Computed properties of BiScF6 (R-3)

This crystal was modelled from BiInF6 (R-3) by replacing In by Sc.

Method
Structure relaxed by PBEsol in our DFT code. Also run on that structure: the hybrid DD-r2SCANH+SOC (our DFT code). Relaxed separately: the hybrid HSE06 (VASP).

Computing times, on virtual CPUs of a shared AMD EPYC server
Method | k-points | One run
PBEsol (our DFT code) | 6×6×6 | 20 s on 1 CPU
r2SCAN (our DFT code) | 6×6×6 | 21 s on 1 CPU
DD-r2SCANH+SOC (our DFT code) | 3×3×3 | 2.6 min on 2 CPUs
HSE06 (VASP) | 3×3×3 | not given
One run is the wall time to compute the 8-atom cell from scratch, at fixed geometry with those k-points, plus any analysis of its bands, orbitals and charges, which differs between methods. One run of DD-r2SCANH+SOC (our DFT code) leaves out the run for its permittivity. Semilocal runs correct the energies, forces and stresses of HSE06 (VASP) for a coarse k-mesh, and a single run's time leaves them out.

DD-r2SCANH is a dielectric-dependent global hybrid on r2SCAN, whose share of exact exchange is 1/ε∞. By the cell's electronic permittivity in r2SCAN, 1/ε∞ is 43.3%. The HSE06 k-mesh is coarse, which can put its gap about 0.05 eV off.

Structure
The crystal is trigonal (R-3). Its primitive cell in extended XYZ format, in Å:
8
Lattice="2.9838 1.7227 4.9328 -2.9838 1.7227 4.9328 0 -3.4453 4.9328" pbc="T T T"
F -0.276 -1.62 6.237
F 0.276 1.62 8.561
F -1.265 1.049 6.237
F 1.265 -1.049 8.561
F 1.541 0.571 6.237
F -1.541 -0.571 8.561
Sc 0 0 7.399
Bi 0 0 0

Stability
At 0 K, PBEsol finds no imaginary vibration at the zone centre, though the machine-learned potential PET-MAD-S 1.6 finds it unstable, with imaginary vibration at the zone centre (down to 26i cm⁻¹). r2SCAN in our DFT code relaxes the crystal into a higher symmetry, or very nearly so.

Properties
Band gap (eV): PBEsol gives 5.30, HSE06 gives 6.94, DD-r2SCANH+SOC gives 8.34
Formation energy (eV/atom): PBEsol gives −3.164, HSE06 gives −3.319
Volume per atom (Å³): PBEsol gives 19.02, HSE06 gives 19.68
Mean static permittivity: PBEsol gives 10.0
Bulk modulus (GPa): PBEsol gives 8
Long-wavelength refractive index: PBEsol gives 1.57

In PBEsol the gap is nearly direct; the valence edge is mainly F p and Bi s; the conduction edge is mainly Bi p and Sc d. LDA in the program GPAW has no result, as it relaxes the parent to another structure. SCAN+rVV10 in the program VASP has no result, as it relaxes the parent to another structure.